Relaxed structures: GaAl2Sb3

In GaAl2Sb3, one Ga atom in 6 was replaced by B or Hg. All runs used one cell of 36 atoms, in which the atoms and the lattice relaxed.

GaAl2Sb3 (Cc), relaxed in r2SCAN:
{"group": "Cc", "cell": {"a": 7.55, "b": 13.083, "c": 7.541, "beta": 109.47}, "sites": [["Al", "4a", 0.0001, 0.2496, 0.5003], ["Al", "4a", 0.4994, 0.0834, 0.5002], ["Ga", "4a", 0.4999, 0.4171, 0.5003], ["Sb", "4a", 0.3736, 0.0835, 0.1244], ["Sb", "4a", 0.3754, 0.2509, 0.6247], ["Sb", "4a", 0.3754, 0.4173, 0.126]]}

GaAl2Sb3 (Cc), relaxed in r2SCAN+rVV10:
{"group": "Cc", "cell": {"a": 7.524, "b": 13.037, "c": 7.513, "beta": 109.47}, "sites": [["Al", "4a", 0.0002, 0.2496, 0.5003], ["Al", "4a", 0.4994, 0.0835, 0.5002], ["Ga", "4a", 0.4999, 0.4172, 0.5003], ["Sb", "4a", 0.3734, 0.0835, 0.1243], ["Sb", "4a", 0.3755, 0.2511, 0.6246], ["Sb", "4a", 0.3755, 0.4174, 0.1262]]}

B substituting for Ga in GaAl2Sb3 (Cc), 1 in 6, relaxed in r2SCAN:
36
Lattice="-1.2514 -6.4916 -7.0521 -1.2521 6.4911 -7.0515 9.9854 -0.0008 -7.0446" pbc="T T T"
Ga 6.233 -1.08 -17.634
Sb 4.959 1.071 -16.782
Al 4.928 -3.255 -14.07
Al 1.24 -1.138 -14.087
Ga 4.965 1.073 -14.122
Sb 7.472 1.083 -13.256
Sb 7.484 -3.246 -13.232
Sb 3.728 -1.051 -13.153
Sb 0.017 1.081 -13.184
Sb 3.733 3.209 -13.165
Sb 7.482 5.403 -13.221
Al 3.694 -5.408 -10.639
Al 0.022 -3.295 -10.64
Al 7.487 -3.249 -10.582
Al 7.485 1.083 -10.576
Ga 3.718 -1.034 -10.485
Al 0.031 1.085 -10.513
Al 3.722 3.206 -10.491
Sb -1.247 -1.113 -9.753
Sb -1.232 3.293 -9.753
Sb 2.499 -3.239 -9.687
Sb 6.232 -1.088 -9.679
Sb 6.244 3.261 -9.676
Sb 2.486 5.415 -9.689
Sb 2.487 1.076 -9.4
Al -1.205 -1.064 -7.088
Al -1.197 3.23 -7.089
Ga -1.237 -5.416 -7.017
Al 2.498 -3.194 -7.035
Al 6.177 -1.072 -7.02
B 2.491 1.072 -7.047
Sb 1.369 -0.86 -6.266
Sb 4.726 1.08 -6.265
Sb 1.372 3.011 -6.271
Ga 1.274 -1.025 -3.595
Sb 0.006 1.075 -2.621

B substituting for Ga in GaAl2Sb3 (Cc), 1 in 6, relaxed in PBEsol:
36
Lattice="-1.2485 -6.4697 -7.0227 -1.2491 6.4692 -7.0221 9.9476 -0.0008 -7.0126" pbc="T T T"
Ga 6.207 -1.077 -17.559
Sb 4.937 1.066 -16.714
Ga 4.941 1.068 -14.065
Al 4.902 -3.246 -14.005
Al 1.231 -1.14 -14.024
Sb 7.454 -3.235 -13.177
Sb 7.439 1.079 -13.204
Sb 7.452 5.384 -13.164
Sb 3.71 -1.045 -13.09
Sb 0.015 1.076 -13.127
Sb 3.716 3.194 -13.105
Al 3.678 -5.388 -10.6
Al 0.022 -3.287 -10.601
Al 7.458 -3.237 -10.535
Al 0.033 1.083 -10.463
Al 7.457 1.08 -10.531
Ga 3.7 -1.026 -10.435
Al 3.704 3.191 -10.439
Sb -1.245 -1.112 -9.718
Sb -1.226 3.289 -9.718
Sb 2.489 -3.226 -9.646
Sb 6.206 -1.084 -9.635
Sb 6.22 3.252 -9.632
Sb 2.474 5.398 -9.648
Sb 2.476 1.071 -9.344
Al -1.197 -1.061 -7.061
Al -1.19 3.219 -7.062
Ga -1.233 -5.399 -6.983
Al 2.486 -3.18 -7.002
Al 6.15 -1.068 -6.984
B 2.48 1.066 -7.015
Sb 1.372 2.986 -6.251
Sb 1.368 -0.845 -6.244
Sb 4.692 1.075 -6.245
Ga 1.272 -1.016 -3.586
Sb 0.006 1.071 -2.606

B substituting for Ga in GaAl2Sb3 (Cc), 1 in 6, relaxed in r2SCAN+rVV10:
36
Lattice="-1.2474 -6.4693 -7.0268 -1.2481 6.4688 -7.0262 9.9502 -0.0009 -7.0187" pbc="T T T"
Ga 6.21 -1.076 -17.569
Sb 4.942 1.067 -16.721
Ga 4.946 1.068 -14.072
Al 4.91 -3.244 -14.017
Al 1.234 -1.135 -14.035
Sb 7.458 -3.237 -13.185
Sb 7.444 1.079 -13.21
Sb 7.455 5.385 -13.171
Sb 3.714 -1.046 -13.103
Sb 0.015 1.077 -13.137
Sb 3.72 3.195 -13.118
Al 3.681 -5.389 -10.602
Al 0.022 -3.284 -10.603
Al 7.461 -3.238 -10.543
Al 0.032 1.082 -10.474
Al 7.458 1.079 -10.539
Al 3.708 3.193 -10.452
Ga 3.704 -1.028 -10.447
Sb 2.491 -3.226 -9.652
Sb -1.244 -1.11 -9.72
Sb -1.227 3.285 -9.72
Sb 2.476 5.397 -9.654
Sb 6.208 -1.085 -9.644
Sb 6.223 3.251 -9.64
Sb 2.478 1.071 -9.364
Al -1.2 -1.062 -7.063
Al -1.192 3.221 -7.064
Ga -1.233 -5.399 -6.991
Al 2.488 -3.182 -7.009
Al 6.155 -1.068 -6.993
B 2.482 1.067 -7.021
Sb 1.364 -0.856 -6.243
Sb 4.707 1.076 -6.244
Sb 1.367 2.998 -6.249
Ga 1.27 -1.02 -3.584
Sb 0.006 1.07 -2.61

B substituting for Ga in GaAl2Sb3 (Cc), 1 in 6, relaxed in HSE06:
36
Lattice="-1.2478 -6.4807 -7.052 -1.2483 6.4802 -7.0515 9.9758 -0.0006 -7.048" pbc="T T T"
Ga 6.231 -1.079 -17.637
Sb 4.955 1.073 -16.787
Al 4.924 -3.252 -14.073
Al 1.243 -1.138 -14.088
Ga 4.963 1.073 -14.126
Sb 7.471 1.081 -13.258
Sb 7.478 -3.236 -13.234
Sb 3.726 -1.052 -13.154
Sb 0.026 1.079 -13.18
Sb 3.731 3.207 -13.164
Sb 7.476 5.391 -13.225
Al 3.69 -5.399 -10.646
Al 0.026 -3.29 -10.645
Al 7.481 -3.242 -10.586
Al 7.48 1.08 -10.581
Ga 3.716 -1.033 -10.485
Al 0.038 1.083 -10.511
Al 3.719 3.2 -10.49
Sb -1.239 -1.112 -9.752
Sb -1.229 3.284 -9.753
Sb 2.497 -3.238 -9.686
Sb 6.23 -1.086 -9.678
Sb 6.238 3.252 -9.677
Sb 2.489 5.406 -9.687
Sb 2.487 1.077 -9.392
Al -1.197 -1.061 -7.09
Al -1.191 3.223 -7.091
Ga -1.233 -5.406 -7.016
Al 2.497 -3.187 -7.036
Al 6.171 -1.068 -7.022
B 2.49 1.072 -7.05
Sb 1.374 -0.851 -6.271
Sb 4.713 1.078 -6.269
Sb 1.377 3 -6.274
Ga 1.275 -1.023 -3.599
Sb 0.006 1.076 -2.622

Hg substituting for Ga in GaAl2Sb3 (Cc), 1 in 6, relaxed in r2SCAN:
36
Lattice="-1.2541 -6.5576 -7.1345 -1.269 6.5663 -7.1399 10.0737 -0.0085 -7.1316" pbc="T T T"
Ga 6.295 -1.085 -17.831
Sb 5.044 1.083 -16.914
Ga 8.81 -5.478 -14.281
Al 5.048 -3.287 -14.28
Al 1.237 -1.086 -14.27
Ga 5.039 1.087 -14.253
Al 8.809 -1.098 -14.242
Al 8.81 3.289 -14.238
Sb 7.564 -3.303 -13.372
Sb 3.78 -1.102 -13.403
Sb -0.028 1.102 -13.41
Sb 7.548 1.093 -13.364
Sb 3.78 3.285 -13.414
Sb 7.548 5.479 -13.367
Al 3.789 -5.466 -10.682
Al -0.011 -3.259 -10.685
Al 7.559 -3.288 -10.69
Ga 3.769 -1.091 -10.743
Al -0.012 1.1 -10.737
Al 7.549 1.089 -10.695
Al 3.766 3.281 -10.744
Sb 2.519 1.084 -9.921
Sb 2.524 -3.26 -9.815
Sb -1.271 -1.074 -9.785
Sb 6.277 -1.095 -9.823
Sb -1.265 3.275 -9.781
Sb 6.289 3.285 -9.823
Sb 2.499 5.458 -9.818
Hg 2.511 1.096 -7.163
Al 2.508 -3.278 -7.133
Al 6.305 -1.086 -7.142
Sb 1.226 -1.158 -6.185
Sb 5.12 1.089 -6.199
Sb 1.219 3.347 -6.196
Ga 1.244 -1.115 -3.548
Sb 0 1.082 -2.678

Hg substituting for Ga in GaAl2Sb3 (Cc), 1 in 6, relaxed in PBEsol:
36
Lattice="-1.2565 -6.5392 -7.1083 -1.2597 6.5417 -7.1101 10.0353 -0.0015 -7.1017" pbc="T T T"
Ga 6.268 -1.081 -17.76
Sb 5.024 1.079 -16.844
Ga 8.769 -5.458 -14.227
Al 5.027 -3.277 -14.223
Al 1.229 -1.085 -14.214
Al 8.775 -1.094 -14.18
Ga 5.019 1.083 -14.194
Al 8.779 3.279 -14.178
Sb 3.764 -1.097 -13.35
Sb -0.031 1.095 -13.359
Sb 3.767 3.273 -13.361
Sb 7.532 -3.291 -13.32
Sb 7.517 1.092 -13.309
Sb 7.523 5.467 -13.31
Ga 3.75 -1.086 -10.703
Al -0.012 1.092 -10.695
Al 3.753 3.269 -10.7
Al 3.768 -5.449 -10.639
Al -0.016 -3.252 -10.64
Al 7.526 -3.276 -10.647
Al 7.52 1.09 -10.649
Sb 2.51 1.08 -9.871
Sb 2.511 -3.246 -9.776
Sb 6.248 -1.088 -9.786
Sb 6.268 3.281 -9.783
Sb 2.49 5.44 -9.779
Sb -1.271 -1.072 -9.745
Sb -1.257 3.263 -9.742
Al 2.494 -3.266 -7.103
Al 6.277 -1.079 -7.115
Hg 2.503 1.09 -7.134
Sb 1.225 -1.142 -6.163
Sb 5.092 1.092 -6.176
Sb 1.224 3.329 -6.172
Ga 1.237 -1.113 -3.535
Sb 0.002 1.075 -2.668

Hg substituting for Ga in GaAl2Sb3 (Cc), 1 in 6, relaxed in r2SCAN+rVV10:
36
Lattice="-1.2491 -6.5337 -7.1084 -1.2652 6.5433 -7.1144 10.0359 -0.0091 -7.1054" pbc="T T T"
Ga 6.271 -1.079 -17.766
Sb 5.025 1.078 -16.85
Ga 8.777 -5.459 -14.229
Al 5.029 -3.274 -14.229
Al 1.232 -1.082 -14.218
Al 8.776 -1.093 -14.19
Ga 5.02 1.082 -14.2
Al 8.777 3.277 -14.186
Sb 3.766 -1.097 -13.353
Sb -0.029 1.099 -13.363
Sb 3.766 3.272 -13.366
Sb 7.536 -3.292 -13.324
Sb 7.518 1.089 -13.315
Sb 7.519 5.46 -13.318
Al 7.531 -3.277 -10.651
Ga 3.755 -1.086 -10.705
Al -0.013 1.097 -10.699
Al 7.52 1.086 -10.655
Al 3.751 3.269 -10.706
Al 3.774 -5.446 -10.642
Al -0.011 -3.248 -10.645
Sb 2.51 1.078 -9.882
Sb 2.515 -3.246 -9.779
Sb 6.252 -1.091 -9.788
Sb 6.266 3.275 -9.789
Sb 2.487 5.439 -9.783
Sb -1.267 -1.069 -9.75
Sb -1.26 3.265 -9.745
Al 2.5 -3.265 -7.108
Al 6.281 -1.082 -7.117
Hg 2.502 1.091 -7.137
Sb 1.223 -1.151 -6.161
Sb 5.099 1.085 -6.176
Sb 1.216 3.333 -6.174
Ga 1.239 -1.11 -3.534
Sb 0 1.077 -2.667

Hg substituting for Ga in GaAl2Sb3 (Cc), 1 in 6, relaxed in HSE06:
36
Lattice="-1.2513 -6.545 -7.1483 -1.2642 6.5497 -7.1503 10.0703 -0.0088 -7.1485" pbc="T T T"
Ga 6.298 -1.089 -17.867
Sb 5.049 1.081 -16.947
Ga 8.808 -5.466 -14.314
Al 5.049 -3.283 -14.311
Al 1.246 -1.087 -14.301
Al 8.808 -1.096 -14.276
Ga 5.042 1.083 -14.283
Al 8.809 3.277 -14.273
Sb 7.561 -3.293 -13.397
Sb 3.782 -1.105 -13.427
Sb -0.02 1.095 -13.43
Sb 7.551 1.088 -13.387
Sb 3.782 3.278 -13.434
Sb 7.549 5.46 -13.392
Ga 3.771 -1.09 -10.764
Al -0.004 1.095 -10.758
Al 3.769 3.271 -10.765
Al 3.793 -5.457 -10.705
Al -0.007 -3.252 -10.706
Al 7.558 -3.28 -10.716
Al 7.549 1.085 -10.72
Sb 2.519 1.082 -9.931
Sb 2.523 -3.26 -9.833
Sb -1.264 -1.072 -9.801
Sb 6.28 -1.094 -9.839
Sb -1.262 3.261 -9.798
Sb 6.287 3.272 -9.839
Sb 2.505 5.445 -9.833
Al 2.512 -3.274 -7.153
Al 6.304 -1.085 -7.161
Hg 2.515 1.093 -7.172
Sb 1.225 -1.162 -6.197
Sb 5.123 1.084 -6.207
Sb 1.218 3.342 -6.204
Ga 1.246 -1.113 -3.556
Sb -0.001 1.083 -2.682
